Relaxed structures: Ag2SeO4

Films of Ag2SeO4 with (001) faces were cut to different thicknesses. Each has the bulk's composition, and bare surfaces. The in-plane lattice was held at the bulk's, and all atoms relaxed.

Ag2SeO4 (Fddd), relaxed in HSE06:
{"group": "Fddd", "origin": 2, "cell": {"a": 6.06, "b": 11.081, "c": 12.794}, "sites": [["Ag", "16f", 0.125, 0.3179, 0.125], ["O", "32h", 0.0287, 0.2864, 0.9482], ["Se", "8b", 0.125, 0.125, 0.625]]}

Ag2SeO4 (Fddd), relaxed in r2SCAN+D3(BJ):
{"group": "Fddd", "origin": 2, "cell": {"a": 5.782, "b": 10.917, "c": 12.836}, "sites": [["Ag", "16f", 0.125, 0.3218, 0.125], ["O", "32h", 0.0353, 0.2846, 0.9492], ["Se", "8b", 0.125, 0.125, 0.625]]}

The (001) surface of Ag2SeO4 (Fddd), 6.3 Å film, relaxed in HSE06:
14
Lattice="6.0649 0 0 -3.0325 5.5477 0 0 0 18.0541" pbc="T T F"
O 5.164 1.524 6.468
O -2.131 4.023 6.468
Se -1.516 2.774 7.342
Ag 1.271 0.924 7.444
Ag 1.762 4.624 7.444
O 3.303 2.191 8.264
O -0.271 3.357 8.264
O 1.246 0.583 9.79
O 1.787 4.965 9.79
Ag 3.278 1.85 10.61
Ag -0.245 3.698 10.61
Se 0 0 10.712
O -0.615 1.249 11.587
O 3.647 4.298 11.587

The (001) surface of Ag2SeO4 (Fddd), 6.3 Å film, relaxed in PBEsol:
14
Lattice="5.7197 0 0 -2.8598 5.6751 0 0 0 18.0541" pbc="T T F"
O -0.789 1.567 6.46
O -2.071 4.108 6.46
Se -1.43 2.838 7.336
Ag 1.467 0.428 7.509
Ag 1.393 5.247 7.509
O 3.067 2.149 8.267
O -0.207 3.526 8.267
O 1.223 0.688 9.787
O 1.637 4.987 9.787
Ag 2.823 2.41 10.545
Ag 0.037 3.266 10.545
Se 0 0 10.718
O -0.641 1.271 11.594
O -2.219 4.404 11.594

The (001) surface of Ag2SeO4 (Fddd), 6.3 Å film, relaxed in r2SCAN:
14
Lattice="5.818 0 0 -2.909 5.532 0 0 0 18.0541" pbc="T T F"
O 4.969 1.495 6.449
O -2.06 4.037 6.449
Se -1.454 2.766 7.324
Ag 1.491 0.578 7.437
Ag 1.418 4.954 7.437
O 3.123 2.154 8.255
O -0.214 3.378 8.255
O 1.24 0.612 9.799
O 1.669 4.92 9.799
Ag 2.872 2.188 10.617
Ag 0.037 3.344 10.617
Se 0 0 10.73
O -0.605 1.271 11.605
O 3.514 4.261 11.605

The (001) surface of Ag2SeO4 (Fddd), 6.3 Å film, relaxed in r2SCAN+D3(BJ):
14
Lattice="5.7826 0 0 -2.8913 5.4561 0 0 0 18.0541" pbc="T T F"
O 4.875 1.434 6.43
O -1.984 4.022 6.43
Se -1.446 2.728 7.31
Ag 1.478 0.626 7.435
Ag 1.414 4.83 7.435
O 3.06 2.204 8.244
O -0.169 3.252 8.244
O 1.277 0.524 9.81
O 1.615 4.932 9.81
Ag 2.859 2.102 10.619
Ag 0.032 3.354 10.619
Se 0 0 10.744
O -0.538 1.294 11.624
O 3.429 4.162 11.624

The (001) surface of Ag2SeO4 (Fddd), 9.4 Å film, relaxed in HSE06:
21
Lattice="6.0649 0 0 -3.0325 5.5477 0 0 0 21.187" pbc="T T F"
O -0.715 1.64 6.474
O 3.747 3.908 6.474
Ag 1.452 0.601 7.376
Se -1.516 2.774 7.357
Ag 1.581 4.947 7.376
O 3.463 1.924 8.276
O -0.43 3.624 8.276
O 0.939 0.976 9.662
O 2.093 4.572 9.662
Se 0 0 10.594
Ag 3.032 2.138 10.594
Ag 0 3.41 10.594
O 5.126 0.976 11.525
O -2.093 4.572 11.525
O 2.602 1.924 12.911
O 0.431 3.624 12.911
Ag 4.613 0.601 13.811
Se 1.516 2.774 13.83
Ag -1.581 4.947 13.811
O 0.715 1.64 14.713
O 2.318 3.908 14.713

The (001) surface of Ag2SeO4 (Fddd), 9.4 Å film, relaxed in PBEsol:
21
Lattice="5.7197 0 0 -2.8598 5.6751 0 0 0 21.187" pbc="T T F"
O -0.731 1.606 6.504
O 3.591 4.069 6.504
Se -1.43 2.838 7.394
Ag 1.473 0.419 7.471
Ag 1.387 5.256 7.471
O 3.123 2.066 8.332
O -0.263 3.609 8.332
O 0.941 0.998 9.645
O 1.919 4.677 9.645
Se 0 0 10.594
Ag 2.86 2.323 10.594
Ag 0 3.352 10.594
O 4.779 0.998 11.542
O -1.919 4.677 11.542
O 2.597 2.066 12.855
O 0.263 3.609 12.855
Ag 4.247 0.419 13.716
Ag -1.387 5.256 13.716
Se 1.43 2.838 13.793
O 0.731 1.606 14.683
O 2.129 4.069 14.683

The (001) surface of Ag2SeO4 (Fddd), 9.4 Å film, relaxed in r2SCAN:
21
Lattice="5.818 0 0 -2.909 5.532 0 0 0 21.187" pbc="T T F"
O -0.687 1.593 6.446
O 3.596 3.939 6.446
Se -1.454 2.766 7.329
Ag 1.471 0.538 7.376
Ag 1.438 4.994 7.376
O 3.249 1.95 8.267
O -0.34 3.582 8.267
O 0.937 0.983 9.648
O 1.972 4.549 9.648
Se 0 0 10.594
Ag 2.909 2.19 10.594
Ag 0 3.342 10.594
O 4.881 0.983 11.539
O -1.972 4.549 11.539
O 2.569 1.95 12.92
O 0.34 3.582 12.92
Ag 4.347 0.538 13.811
Ag -1.438 4.994 13.811
Se 1.454 2.766 13.858
O 0.687 1.593 14.741
O 2.222 3.939 14.741

The (001) surface of Ag2SeO4 (Fddd), 9.4 Å film, relaxed in r2SCAN+D3(BJ):
21
Lattice="5.7826 0 0 -2.8913 5.4561 0 0 0 21.187" pbc="T T F"
O -0.666 1.569 6.427
O 3.558 3.887 6.427
Se -1.446 2.728 7.315
Ag 1.464 0.563 7.362
Ag 1.427 4.893 7.362
O 3.236 1.906 8.26
O -0.345 3.55 8.26
O 0.935 0.981 9.646
O 1.956 4.476 9.646
Se 0 0 10.594
Ag 2.891 2.138 10.594
Ag 0 3.318 10.594
O 4.847 0.981 11.541
O -1.956 4.476 11.541
O 2.547 1.906 12.927
O 0.345 3.55 12.927
Ag 4.318 0.563 13.825
Ag -1.427 4.893 13.825
Se 1.446 2.728 13.872
O 0.666 1.569 14.76
O 2.225 3.887 14.76

The (001) surface of Ag2SeO4 (Fddd), 12.5 Å film, relaxed in HSE06:
28
Lattice="6.0649 0 0 -3.0325 5.5477 0 0 0 24.3199" pbc="T T F"
O -0.722 1.633 6.425
O 3.754 3.915 6.425
Se -1.516 2.774 7.305
Ag 1.421 0.63 7.361
Ag 1.612 4.917 7.361
O 3.453 1.938 8.224
O -0.42 3.61 8.224
O 0.979 0.927 9.67
O 2.053 4.62 9.67
Ag 3.063 2.128 10.534
Ag -0.03 3.419 10.534
Se 0 0 10.61
O 5.176 1.026 11.539
O -2.143 4.521 11.539
O 2.406 1.747 12.781
O 0.627 3.8 12.781
Se 1.516 2.774 13.71
Ag 4.518 0.645 13.786
Ag -1.486 4.902 13.786
O 0.537 1.847 14.65
O 2.495 3.701 14.65
O 4.128 0.836 16.096
O -1.096 4.712 16.096
Se 3.032 0 17.015
Ag 0.095 2.143 16.959
Ag 2.937 3.404 16.959
O 2.238 1.141 17.895
O 0.794 4.407 17.895

The (001) surface of Ag2SeO4 (Fddd), 12.5 Å film, relaxed in PBEsol:
28
Lattice="5.7197 0 0 -2.8598 5.6751 0 0 0 24.3199" pbc="T T F"
O -0.746 1.595 6.479
O 3.606 4.08 6.479
Se -1.43 2.838 7.362
Ag 1.458 0.412 7.506
Ag 1.402 5.263 7.506
O 3.108 2.087 8.3
O -0.248 3.588 8.3
O 0.97 0.959 9.695
O 1.89 4.716 9.695
Ag 2.895 2.314 10.547
Ag -0.036 3.362 10.547
Se 0 0 10.658
O 4.818 1.037 11.609
O -1.959 4.638 11.609
O 2.331 1.8 12.711
O 0.529 3.875 12.711
Se 1.43 2.838 13.662
Ag 4.254 0.524 13.773
Ag -1.394 5.151 13.773
O 0.46 1.878 14.625
O 2.399 3.797 14.625
O 4.042 0.751 16.02
O -1.182 4.924 16.02
Ag -0.028 2.426 16.814
Ag 2.888 3.249 16.814
Se 2.86 0 16.958
O 2.176 1.243 17.841
O 0.684 4.432 17.841

The (001) surface of Ag2SeO4 (Fddd), 12.5 Å film, relaxed in r2SCAN:
28
Lattice="5.818 0 0 -2.909 5.532 0 0 0 24.3199" pbc="T T F"
O -0.716 1.571 6.393
O 3.625 3.96 6.393
Se -1.454 2.766 7.271
Ag 1.457 0.543 7.366
Ag 1.452 4.989 7.366
O 3.223 1.989 8.209
O -0.314 3.543 8.209
O 1.001 0.908 9.664
O 1.908 4.624 9.664
Ag 2.947 2.184 10.523
Ag -0.038 3.348 10.523
Se 0 0 10.618
O 4.954 1.055 11.562
O -2.045 4.477 11.562
O 2.318 1.711 12.757
O 0.591 3.821 12.757
Se 1.454 2.766 13.702
Ag 4.325 0.582 13.797
Ag -1.416 4.95 13.797
O 0.454 1.858 14.656
O 2.455 3.674 14.656
O 4.049 0.777 16.111
O -1.14 4.755 16.111
Se 2.909 0 17.049
Ag -0.002 2.223 16.954
Ag 2.911 3.309 16.954
O 2.17 1.194 17.927
O 0.739 4.337 17.927

The (001) surface of Ag2SeO4 (Fddd), 12.5 Å film, relaxed in r2SCAN+D3(BJ):
28
Lattice="5.7826 0 0 -2.8913 5.4561 0 0 0 24.3199" pbc="T T F"
O -0.715 1.534 6.367
O 3.606 3.922 6.367
Se -1.446 2.728 7.249
Ag 1.448 0.567 7.355
Ag 1.443 4.889 7.355
O 3.192 1.969 8.193
O -0.301 3.487 8.193
O 1.022 0.879 9.669
O 1.87 4.577 9.669
Ag 2.941 2.131 10.516
Ag -0.05 3.325 10.516
Se 0 0 10.626
O 4.943 1.072 11.571
O -2.052 4.384 11.571
O 2.285 1.656 12.749
O 0.606 3.8 12.749
Se 1.446 2.728 13.694
Ag 4.287 0.597 13.804
Ag -1.395 4.859 13.804
O 0.424 1.849 14.651
O 2.467 3.607 14.651
O 4.036 0.759 16.127
O -1.145 4.697 16.127
Ag -0.002 2.161 16.965
Ag 2.894 3.295 16.965
Se 2.891 0 17.071
O 2.16 1.194 17.953
O 0.731 4.262 17.953

The (001) surface of Ag2SeO4 (Fddd), 15.7 Å film, relaxed in HSE06:
35
Lattice="6.0649 0 0 -3.0325 5.5477 0 0 0 27.4528" pbc="T T F"
O -0.728 1.631 6.403
O 3.76 3.917 6.403
Ag 1.436 0.618 7.32
Se -1.516 2.774 7.285
Ag 1.596 4.93 7.32
O 3.451 1.942 8.204
O -0.418 3.606 8.204
O 0.977 0.933 9.623
O 2.055 4.615 9.623
Ag 3.044 2.133 10.519
Ag -0.011 3.414 10.519
Se 0 0 10.559
O 5.17 1.021 11.488
O -2.138 4.526 11.488
O 2.446 1.791 12.789
O 0.587 3.756 12.789
Ag 4.549 0.637 13.726
Se 1.516 2.774 13.726
Ag -1.516 4.91 13.726
O 0.587 1.791 14.664
O 2.446 3.756 14.664
O 3.927 1.021 15.965
O -0.894 4.526 15.965
Se 3.032 0 16.894
Ag -0.011 2.133 16.934
Ag 3.044 3.414 16.934
O 2.055 0.933 17.83
O 0.977 4.615 17.83
O -0.418 1.942 19.249
O 3.451 3.606 19.249
Ag 1.596 0.618 20.132
Ag 1.436 4.93 20.132
Se -1.516 2.774 20.167
O 3.76 1.631 21.049
O -0.728 3.917 21.049

The (001) surface of Ag2SeO4 (Fddd), 15.7 Å film, relaxed in PBEsol:
35
Lattice="5.7197 0 0 -2.8598 5.6751 0 0 0 27.4528" pbc="T T F"
O -0.745 1.597 6.491
O 3.605 4.078 6.491
Se -1.43 2.838 7.378
Ag 1.468 0.418 7.482
Ag 1.392 5.257 7.482
O 3.11 2.085 8.317
O -0.251 3.59 8.317
O 0.978 0.955 9.671
O 1.882 4.72 9.671
Se 0 0 10.626
Ag 2.869 2.318 10.572
Ag -0.009 3.357 10.572
O 4.823 1.043 11.577
O -1.963 4.632 11.577
O 2.358 1.835 12.761
O 0.502 3.84 12.761
Ag 4.29 0.514 13.726
Se 1.43 2.838 13.726
Ag -1.43 5.161 13.726
O 0.502 1.835 14.691
O 2.358 3.84 14.691
O 3.756 1.043 15.876
O -0.897 4.632 15.876
Se 2.86 0 16.826
Ag -0.009 2.318 16.88
Ag 2.869 3.357 16.88
O 1.882 0.955 17.781
O 0.978 4.72 17.781
O -0.251 2.085 19.136
O 3.11 3.59 19.136
Ag 1.392 0.418 19.97
Ag 1.468 5.257 19.97
Se -1.43 2.838 20.075
O 3.605 1.597 20.962
O -0.745 4.078 20.962

The (001) surface of Ag2SeO4 (Fddd), 15.7 Å film, relaxed in r2SCAN:
35
Lattice="5.818 0 0 -2.909 5.532 0 0 0 27.4528" pbc="T T F"
O -0.72 1.57 6.364
O 3.629 3.962 6.364
Se -1.454 2.766 7.245
Ag 1.473 0.543 7.31
Ag 1.436 4.989 7.31
O 3.221 1.993 8.182
O -0.312 3.539 8.182
O 1.001 0.912 9.604
O 1.908 4.62 9.604
Ag 2.925 2.184 10.506
Ag -0.016 3.348 10.506
Se 0 0 10.553
O 4.951 1.05 11.498
O -2.042 4.482 11.498
O 2.381 1.775 12.773
O 0.528 3.757 12.773
Ag 4.363 0.574 13.726
Se 1.454 2.766 13.726
Ag -1.454 4.958 13.726
O 0.528 1.775 14.679
O 2.381 3.757 14.679
O 3.776 1.05 15.955
O -0.867 4.482 15.955
Se 2.909 0 16.9
Ag -0.016 2.184 16.947
Ag 2.925 3.348 16.947
O 1.908 0.912 17.849
O 1.001 4.62 17.849
O -0.312 1.993 19.27
O 3.221 3.539 19.27
Ag 1.436 0.543 20.143
Ag 1.473 4.989 20.143
Se -1.454 2.766 20.208
O 3.629 1.57 21.088
O -0.72 3.962 21.088

The (001) surface of Ag2SeO4 (Fddd), 15.7 Å film, relaxed in r2SCAN+D3(BJ):
35
Lattice="5.7826 0 0 -2.8913 5.4561 0 0 0 27.4528" pbc="T T F"
O -0.721 1.531 6.339
O 3.612 3.925 6.339
Se -1.446 2.728 7.223
Ag 1.468 0.57 7.293
Ag 1.423 4.886 7.293
O 3.189 1.975 8.167
O -0.298 3.481 8.167
O 1.025 0.879 9.603
O 1.866 4.577 9.603
Ag 2.913 2.134 10.501
Ag -0.022 3.322 10.501
Se 0 0 10.553
O 4.944 1.071 11.5
O -2.052 4.385 11.5
O 2.369 1.737 12.773
O 0.522 3.719 12.773
Ag 4.337 0.582 13.726
Se 1.446 2.728 13.726
Ag -1.446 4.874 13.726
O 0.522 1.737 14.68
O 2.369 3.719 14.68
O 3.73 1.071 15.953
O -0.839 4.385 15.953
Se 2.891 0 16.9
Ag -0.022 2.134 16.952
Ag 2.913 3.322 16.952
O 1.866 0.879 17.849
O 1.025 4.577 17.849
O -0.298 1.975 19.286
O 3.189 3.481 19.286
Ag 1.423 0.57 20.16
Se -1.446 2.728 20.23
Ag 1.468 4.886 20.16
O 3.612 1.531 21.114
O -0.721 3.925 21.114
